Computed properties of MgScB4 (Pmma)

MgScB4 was derived from MgB2 (P6/mmm) by making a 2 + 2 superlattice of Mg and Sc (11-20) planes.

How was it computed?
We optimised the atoms and lattice with plane-wave r2SCAN, keeping the symmetry. For comparison we relaxed it with PBEsol and the machine-learned potential PET-MAD-S 1.6.

Computing times, on virtual CPUs of a shared AMD EPYC server
Method | k-points | One run
r2SCAN | 9×6×5 | 45 s on 1 CPU
PBEsol | 9×6×5 | 26 s on 1 CPU
r2SCAN+D3(BJ) | 9×6×5 | 40 s on 1 CPU
PET-MAD-S 1.6 | n/a | under 1 s on 1 CPU
One run is the wall time to compute the 12-atom cell from scratch, at fixed geometry with those k-points, plus any analysis of its bands, orbitals and charges, which differs between methods.

The resistivity is only the part that phonons cause in a perfect, ordered crystal, by the Boltzmann equation with harmonic phonons and no thermal expansion. In tests, half of 74 compounds measured 1.1 to 2 times r2SCAN's value, or 1.2 to 2.1 times PBEsol's, in part from their defects. A quarter measured more, carbides often several times as much, and a few about a third less than was computed. The mean over directions is the inverse of the mean conductivity, and is near a polycrystal's value.

What does the calculation predict?
Property | r2SCAN | PBEsol | PET-MAD-S 1.6
Formation energy (eV/atom) | −0.557 | −0.520 | −0.571
Volume per atom (Å³) | 9.79 | 9.64 | 9.73
Resistivity from phonons at 300 K (mean over directions), in μΩ cm | 11.42 | 11.25 | n/a
Bulk modulus (GPa) | n/a | 176 | 143

It has no band gap in r2SCAN, and the states at the Fermi level are mainly B p and Sc d.

What is known of its stability?
At 0 K, r2SCAN finds no imaginary vibration in a supercell of 192 atoms.

Where are the atoms?
The crystal is orthorhombic (Pmma). Its primitive cell in extended XYZ format, in Å:
12
Lattice="3.5196 0 0 0 5.3922 0 0 0 6.1926" pbc="T T T"
B 1.76 3.6 6.188
B 1.76 3.583 3.109
B 1.76 0.904 1.553
B 1.76 0.887 4.632
B 1.76 1.792 6.188
B 1.76 1.809 3.109
B 1.76 4.488 1.553
B 1.76 4.505 4.632
Sc 0 0 0.002
Sc 0 2.696 1.547
Mg 0 0 3.094
Mg 0 2.696 4.647